Relaxed structures: RuNi

In RuNi, every Ni atom was replaced by Co or Mo. Each began in the structure of RuNi, and the atoms and the lattice relaxed within its symmetry.

RuCo (P3m1), spin-polarized, relaxed in PBE (VASP) (doubtful):
{"group": "P3m1", "cell": {"a": 2.649, "c": 12.258}, "sites": [["Co", "1b", "1/3", "2/3", 0.4236], ["Co", "1c", "2/3", "1/3", 0.5806], ["Co", "1c", "2/3", "1/3", 0.9127], ["Ru", "1b", "1/3", "2/3", 0.0811], ["Ru", "1b", "1/3", "2/3", 0.7468], ["Ru", "1c", "2/3", "1/3", 0.2551]]}

RuMo (P3m1), unstable to distortion according to a learned potential, relaxed in PBE (VASP):
{"group": "P3m1", "cell": {"a": 2.766, "c": 13.444}, "sites": [["Mo", "1b", "1/3", "2/3", 0.4063], ["Mo", "1c", "2/3", "1/3", 0.5906], ["Mo", "1c", "2/3", "1/3", 0.9217], ["Ru", "1b", "1/3", "2/3", 0.0827], ["Ru", "1b", "1/3", "2/3", 0.7525], ["Ru", "1c", "2/3", "1/3", 0.2463]]}

RuMo (P3m1), held on the lattice of RuNi, relaxed in PBE (VASP):
{"group": "P3m1", "cell": {"a": 2.659, "c": 12.285}, "sites": [["Mo", "1b", "1/3", "2/3", 0.4097], ["Mo", "1c", "2/3", "1/3", 0.5882], ["Mo", "1c", "2/3", "1/3", 0.9195], ["Ru", "1b", "1/3", "2/3", 0.0833], ["Ru", "1b", "1/3", "2/3", 0.7523], ["Ru", "1c", "2/3", "1/3", 0.247]]}
